Relaxed structures: MnWB4

In MnWB4, every Mn atom was replaced by V, Fe or Zr. Each began in the structure of MnWB4, and the atoms and the lattice relaxed within its symmetry.

MnWB4 (Immm), spin-polarized, relaxed in PBEsol (our DFT code):
{"group": "Immm", "cell": {"a": 2.989, "b": 5.263, "c": 6.297}, "sites": [["B", "8l", 0, 0.333, 0.2467], ["Mn", "2c", 0, 0, 0.5], ["W", "2a", 0, 0, 0]]}

MnWB4 (Immm), spin-polarized, relaxed in LDA (VASP) (doubtful):
{"group": "Immm", "cell": {"a": 2.975, "b": 5.184, "c": 6.256}, "sites": [["B", "8l", 0, 0.3322, 0.2476], ["Mn", "2c", 0, 0, 0.5], ["W", "2a", 0, 0, 0]]}

VWB4 (Immm), relaxed in r2SCAN (our DFT code):
{"group": "Immm", "cell": {"a": 3.023, "b": 5.244, "c": 6.265}, "sites": [["B", "8l", 0, 0.3338, 0.2461], ["V", "2c", 0, 0, 0.5], ["W", "2a", 0, 0, 0]]}

VWB4 (Immm), relaxed in HSE06 (our DFT code):
{"group": "Immm", "cell": {"a": 3.02, "b": 5.244, "c": 6.199}, "sites": [["B", "8l", 0, 0.3339, 0.2455], ["V", "2c", 0, 0, 0.5], ["W", "2a", 0, 0, 0]]}

FeWB4 (Immm), spin-polarized, unstable to distortion according to a learned potential, relaxed in r2SCAN (our DFT code) (doubtful):
{"group": "Immm", "cell": {"a": 3.008, "b": 5.252, "c": 6.453}, "sites": [["B", "8l", 0, 0.3362, 0.2465], ["Fe", "2c", 0, 0, 0.5], ["W", "2a", 0, 0, 0]]}

FeWB4 (Immm), spin-polarized, unstable to distortion according to a learned potential, relaxed in HSE06 (our DFT code) (doubtful):
{"group": "Immm", "cell": {"a": 3.004, "b": 5.224, "c": 6.527}, "sites": [["B", "8l", 0, 0.337, 0.246], ["Fe", "2c", 0, 0, 0.5], ["W", "2a", 0, 0, 0]]}

ZrWB4 (Immm), relaxed in LDA (VASP):
{"group": "Immm", "cell": {"a": 3.093, "b": 5.321, "c": 6.653}, "sites": [["B", "8l", 0, 0.3344, 0.2504], ["W", "2a", 0, 0, 0], ["Zr", "2c", 0, 0, 0.5]]}

ZrWB4 (Immm), relaxed in r2SCAN (our DFT code):
{"group": "Immm", "cell": {"a": 3.115, "b": 5.356, "c": 6.755}, "sites": [["B", "8l", 0, 0.3346, 0.2505], ["W", "2a", 0, 0, 0], ["Zr", "2c", 0, 0, 0.5]]}

ZrWB4 (Immm), relaxed in HSE06 (our DFT code):
{"group": "Immm", "cell": {"a": 3.11, "b": 5.34, "c": 6.714}, "sites": [["B", "8l", 0, 0.3347, 0.2501], ["W", "2a", 0, 0, 0], ["Zr", "2c", 0, 0, 0.5]]}
